Computed properties of TaNbWMo (P4222)

TaNbWMo was derived from TaNbWMo (F-43m) by rearranging the Mo and W atoms into a pattern of space group P4222.

Structure relaxed by r2SCAN in our DFT code. Also run on that structure: the hybrid HSE06 (our DFT code). Relaxed separately: PBEsol (our DFT code) and the machine-learned potential PET-OMat-S.

Computing times, on virtual CPUs of a shared AMD EPYC server
Method | k-points | One run
r2SCAN (our DFT code) | 5×5×5 | 1.8 min on 1 CPU
r2SCAN (VASP) | 5×5×5 | not given
PBEsol (our DFT code) | 5×5×5 | 58 s on 1 CPU
TM (VASP) | 5×5×5 | not given
r2SCAN+SOC (our DFT code) | 5×5×5 | 2.8 min on 4 CPUs
HSE06 (our DFT code) | 5×5×5 | 2.3 min on 8 CPUs
HSE12s (our DFT code) | 5×5×5 | 1.9 min on 8 CPUs
PET-OMat-S | n/a | under 1 s on 1 CPU
One run is the wall time to compute the 16-atom cell from scratch, at fixed geometry with those k-points, plus any analysis of its bands, orbitals and charges, which differs between methods.

HSE06 tends to make a metal's bands too wide and its moments too large, so a GGA is often nearer to measurement. The density of states is a broadened average over interpolated bands, and can be 20% or more from the value at the Fermi level itself. The k-mesh alone can make changes of about 3% in the density of states, so its trend here is hardly resolved.

The crystal is tetragonal, P4222 (No. 93), with a = 6.444 Å, c = 6.443 Å. Its sites are Nb 4n (0.251, 0.251, 1/4); Mo 2c (0, 1/2, 0), 2b (1/2, 1/2, 0); W 2a (0, 0, 0), 2d (1/2, 0, 0); Ta 4o (0.251, 0.749, 1/4).

At 0 K, PBEsol finds no imaginary vibration at the zone centre.

Property | Method and value
Formation energy (eV/atom) | r2SCAN gives −0.119, PBEsol gives −0.120, PET-OMat-S gives −0.095
Volume per atom (Å³) | r2SCAN gives 16.72, PBEsol gives 16.41, PET-OMat-S gives 17.01
Bulk modulus (GPa) | PBEsol gives 247, PET-OMat-S gives 225
Density of states within 0.4 eV of E_F (states/eV per atom) | r2SCAN gives 0.71, HSE06 gives 0.64, PBEsol gives 0.70
Shear modulus (GPa) | PBEsol gives 88, PET-OMat-S gives 60
Debye temperature from elasticity (K) | PBEsol gives 329, PET-OMat-S gives 275

It has no band gap in r2SCAN. It has none in HSE06 or HSE12s either.

A sample of this composition has been made, with a cell that fits Im-3m (Senkov et al., 2011).